Relaxed structures: V3PdCu3Zn

In V3PdCu3Zn, every Zn atom was replaced by Mg or In. Each began in the structure of V3PdCu3Zn, and the atoms and the lattice relaxed within its symmetry.

V3PdCu3Mg (P4mm), held on the lattice of V3PdCu3Zn, relaxed in PBEsol (VASP):
{"group": "P4mm", "cell": {"a": 3.7, "c": 7.396}, "sites": [["Cu", "1b", 0.5, 0.5, 0.4906], ["Cu", "2c", 0, 0.5, 0.2556], ["Mg", "1a", 0, 0, 0.0224], ["Pd", "1a", 0, 0, 0.4959], ["V", "1b", 0.5, 0.5, 0.9844], ["V", "2c", 0, 0.5, 0.7478]]}
